Relaxed structures: TaAlB

In TaAlB, one B atom in 10 was replaced by C, Cl or Ga. All runs used one cell of 30 atoms, in which the atoms and the lattice relaxed.

TaAlB (C2/c), relaxed in r2SCAN:
{"group": "C2/c", "cell": {"a": 3.308, "b": 14.568, "c": 3.098, "beta": 90.05}, "sites": [["Al", "4e", 0, 0.2991, 0.75], ["B", "4e", 0, 0.4687, 0.75], ["Ta", "4e", 0, 0.0889, 0.75]]}

TaAlB (C2/c), relaxed in PBEsol:
{"group": "C2/c", "cell": {"a": 3.29, "b": 14.561, "c": 3.096, "beta": 90.05}, "sites": [["Al", "4e", 0, 0.2997, 0.75], ["B", "4e", 0, 0.4686, 0.75], ["Ta", "4e", 0, 0.0885, 0.75]]}

C substituting for B in TaAlB (C2/c), 1 in 10, relaxed in r2SCAN:
30
Lattice="-3.3075 0 -6.1558 6.6029 0 -3.0714 1.6538 -7.3019 3.0779" pbc="T T T"
Al 3.313 -4.371 -6.915
Ta 0.017 -1.299 -6.948
Ta 3.28 -1.299 -6.937
Ta 4.96 -5.993 -5.378
Al 1.647 -2.933 -5.391
Al 4.949 -2.933 -5.372
B -1.647 -0.465 -5.386
B 1.65 -0.466 -5.395
B 4.947 -0.466 -5.368
B 3.301 -6.829 -3.867
B -0.003 -6.854 -3.846
Al -0.003 -4.361 -3.846
Al 3.284 -4.371 -3.848
Ta -0.003 -1.305 -3.846
Ta 3.317 -1.299 -3.826
Ta 1.648 -6.009 -2.312
Ta 4.952 -6.002 -2.304
Al 4.952 -3.009 -2.304
Al 1.647 -2.925 -2.305
B 1.641 -0.465 -2.305
C 4.952 -0.364 -2.304
B 0.004 -6.851 -0.764
B 3.298 -6.851 -0.772
Al 0.018 -4.378 -0.773
Al 3.283 -4.378 -0.763
B 6.603 -6.829 -0.74
Ta -0.023 -1.299 -0.744
Ta 1.653 -6.009 0.777
Ta 4.944 -5.993 0.77
Al 1.655 -2.925 0.769

C substituting for B in TaAlB (C2/c), 1 in 10, relaxed in PBEsol:
30
Lattice="-3.2884 0 -6.1516 6.5676 0 -3.0708 1.6442 -7.2961 3.0758" pbc="T T T"
Al 3.294 -4.376 -6.914
Ta 0.021 -1.292 -6.944
Ta 3.26 -1.29 -6.937
Ta 4.93 -5.997 -5.377
Al 1.643 -2.921 -5.384
Al 4.92 -2.921 -5.373
B -1.636 -0.465 -5.383
B 1.643 -0.464 -5.39
B 4.92 -0.464 -5.367
B 3.284 -6.823 -3.863
B -0.002 -6.848 -3.844
Al -0.002 -4.366 -3.844
Al 3.269 -4.376 -3.844
Ta -0.002 -1.299 -3.844
Ta 3.303 -1.29 -3.821
Ta 1.64 -6.009 -2.31
Ta 4.926 -6.003 -2.303
Al 4.926 -2.993 -2.303
Al 1.639 -2.915 -2.301
B 1.632 -0.465 -2.304
C 4.926 -0.376 -2.303
B 0.003 -6.844 -0.764
B 3.281 -6.844 -0.771
Al 0.014 -4.382 -0.774
Al 3.269 -4.382 -0.761
B 6.567 -6.823 -0.743
Ta -0.026 -1.292 -0.743
Ta 1.644 -6.009 0.775
Ta 4.922 -5.997 0.771
Al 1.645 -2.915 0.766

Cl substituting for B in TaAlB (C2/c), 1 in 10, relaxed in r2SCAN:
30
Lattice="-3.2515 0 -6.4377 6.5378 0 -3.237 1.6257 -7.2632 3.2189" pbc="T T T"
Al 3.312 -4.338 -7.23
Ta 0.006 -1.308 -7.204
Ta 3.283 -1.302 -7.207
Ta 4.86 -6.018 -5.664
Al 4.924 -2.908 -5.679
B 4.924 -0.439 -5.674
Al -1.61 -2.919 -5.626
Al 1.631 -2.908 -5.614
B -1.63 -0.458 -5.631
B 1.631 -0.439 -5.619
Al 3.244 -4.338 -4.063
Ta 3.272 -1.302 -4.086
B 0.009 -6.814 -4.028
Al 0.009 -4.379 -4.028
Ta 0.009 -1.27 -4.028
B 3.234 -6.556 -3.798
Ta 1.612 -5.956 -2.389
Ta 4.903 -5.932 -2.428
Al 4.903 -3.156 -2.428
Al 1.628 -2.919 -2.43
Cl 4.903 -0.674 -2.428
B 1.647 -0.458 -2.425
B 6.573 -6.556 -1.057
Al 0.012 -4.364 -0.855
Ta 0.011 -1.308 -0.852
B -0.005 -6.797 -0.822
B 3.274 -6.797 -0.796
Al 3.257 -4.364 -0.763
Ta 1.657 -5.956 0.77
Ta 4.946 -6.018 0.809

Cl substituting for B in TaAlB (C2/c), 1 in 10, relaxed in PBEsol:
30
Lattice="-3.2374 0 -6.4422 6.5041 0 -3.2365 1.6187 -7.2379 3.2211" pbc="T T T"
Al 3.293 -4.332 -7.234
Ta 0.015 -1.293 -7.211
Ta 3.256 -1.286 -7.215
Ta 4.833 -6.004 -5.664
Al 4.894 -2.889 -5.68
B 4.895 -0.438 -5.686
Al -1.606 -2.899 -5.631
Al 1.625 -2.889 -5.617
B -1.621 -0.457 -5.636
B 1.623 -0.438 -5.611
Al 3.226 -4.332 -4.063
Ta 3.263 -1.286 -4.081
B 0.007 -6.792 -4.03
Al 0.007 -4.367 -4.03
Ta 0.007 -1.262 -4.03
B 3.222 -6.561 -3.801
Ta 1.604 -5.941 -2.39
Ta 4.878 -5.914 -2.427
Al 4.878 -3.136 -2.427
Al 1.621 -2.899 -2.429
Cl 4.878 -0.647 -2.427
B 1.636 -0.457 -2.424
B 6.534 -6.561 -1.053
Al 0.012 -4.355 -0.854
B -0.006 -6.772 -0.826
B 3.258 -6.772 -0.792
Al 3.24 -4.355 -0.764
Ta 0 -1.293 -0.849
Ta 4.924 -6.004 0.81
Ta 1.648 -5.941 0.772

Ga substituting for B in TaAlB (C2/c), 1 in 10, relaxed in r2SCAN:
30
Lattice="-3.3503 0 -6.305 6.6995 0 -3.152 1.6751 -7.2857 3.1525" pbc="T T T"
Al 3.375 -4.359 -7.04
Ta -0.097 -1.318 -7.022
Ta 3.426 -1.325 -6.997
Ta 5.071 -5.963 -5.509
Al -1.693 -2.933 -5.46
Al 1.618 -2.944 -5.54
Al 5.081 -2.944 -5.493
B -1.689 -0.453 -5.504
B 1.658 -0.432 -5.514
B 5.041 -0.432 -5.519
Al 3.324 -4.359 -3.993
Ta 3.273 -1.325 -4.036
B 0 -6.802 -3.941
Al 0 -4.368 -3.941
Ta 0 -1.284 -3.941
B 3.342 -6.708 -3.838
Ta 1.658 -5.985 -2.364
Ta 5.025 -5.952 -2.364
Al 5.025 -3.074 -2.364
Al 1.692 -2.933 -2.421
Ga 5.025 -0.627 -2.364
B 1.689 -0.453 -2.377
B 6.707 -6.708 -0.89
Ta 0.097 -1.318 -0.859
B 0.001 -6.817 -0.789
B 3.349 -6.817 -0.787
Al 0.063 -4.352 -0.797
Al 3.286 -4.352 -0.779
Ta 1.692 -5.985 0.788
Ta 4.979 -5.963 0.781

Ga substituting for B in TaAlB (C2/c), 1 in 10, relaxed in PBEsol:
30
Lattice="-3.3328 0 -6.3049 6.6652 0 -3.1522 1.6664 -7.2755 3.1525" pbc="T T T"
Al 3.361 -4.36 -7.038
Ta -0.099 -1.311 -7.022
Ta 3.411 -1.316 -6.996
Ta 5.046 -5.96 -5.508
Al -1.684 -2.919 -5.46
Al 1.608 -2.93 -5.542
Al 5.057 -2.93 -5.491
B -1.681 -0.452 -5.502
B 1.648 -0.434 -5.515
B 5.017 -0.434 -5.518
Al 3.304 -4.36 -3.995
Ta 3.254 -1.316 -4.038
B 0 -6.792 -3.941
Al 0 -4.369 -3.941
Ta 0 -1.274 -3.941
B 3.325 -6.7 -3.84
Ta 1.648 -5.982 -2.365
Ta 4.999 -5.949 -2.364
Al 4.999 -3.071 -2.364
Al 1.684 -2.919 -2.421
Ga 4.999 -0.63 -2.364
B 1.681 -0.452 -2.379
B 6.673 -6.7 -0.889
Ta 0.099 -1.311 -0.86
B 0.002 -6.805 -0.788
B 3.33 -6.805 -0.789
Al 0.065 -4.354 -0.797
Al 3.268 -4.354 -0.779
Ta 1.684 -5.982 0.789
Ta 4.952 -5.96 0.78
